Sn2PtS2Se4 (Cm)

The starting structure is that of SnSe2 (P-3m1), with 1/3 of the Sn replaced by Pt and 1/3 of the Se replaced by S in one ordered arrangement.

How was it computed?
We optimised the atoms and lattice with plane-wave PBE+D3(BJ) in GPAW, keeping the symmetry. We then ran the hybrid PBE0@PBE (GPAW) on the result. For comparison we relaxed it with the machine-learned potential PET-OMAD-S+D3(BJ).

Computing times, on virtual CPUs of a shared server
Method | k-points | One run
PBE+D3(BJ) (GPAW) | 6×6×3 | 1.7 min on 6 CPUs
GLLB-SC (GPAW) | 6×6×3 | 2.1 min on 2 CPUs
PBE0@PBE (GPAW) | 4×4×2 | 3.8 min on 4 CPUs
PET-OMAD-S+D3(BJ) | n/a | under 1 s on 1 CPU
One run is the wall time to compute the 9-atom cell from scratch, at fixed geometry with those k-points, plus any analysis of its bands, orbitals and charges, which differs between methods.

Spin-orbit coupling is left out of the properties listed below, though the crystal holds Pt. The formation energy's elemental references include the S8 molecule.

Where are the atoms?
Monoclinic, Cm (No. 8), with a = 12.991 Å, b = 3.757 Å, c = 8.563 Å, β = 101.1°
S 2a (0.1935, 0, 0.127), 2a (0.8062, 0, 0.837)
Se 2a (0.4578, 0, 0.213), 2a (0.5291, 0, 0.793), 2a (0.8701, 0, 0.488), 2a (0.1445, 0, 0.545)
Sn 2a (0.9949, 0, 0.001), 2a (0.6675, 0, 0.328)
Pt 2a (0.3363, 0, 0.669)

Sn has 2 S at 2.58 to 2.61 and 4 Se at 2.68 to 2.72 Å; Pt has 2 S at 2.44 and 4 Se at 2.51 to 2.53 Å.

What does the calculation predict?
Method | Band gap (eV) | Formation energy (eV/atom) | Volume per atom (Å³) | Bulk modulus (GPa)
PBE+D3(BJ) | 0.25 | −0.424 | 22.78 | n/a
PBE0@PBE | 1.28 | n/a | n/a | n/a
PET-OMAD-S+D3(BJ) | n/a | −0.445 | 20.98 | 55

What is known of its stability?
At 0 K, PET-OMAD-S+D3(BJ) finds no imaginary vibration in a supercell of 36 atoms.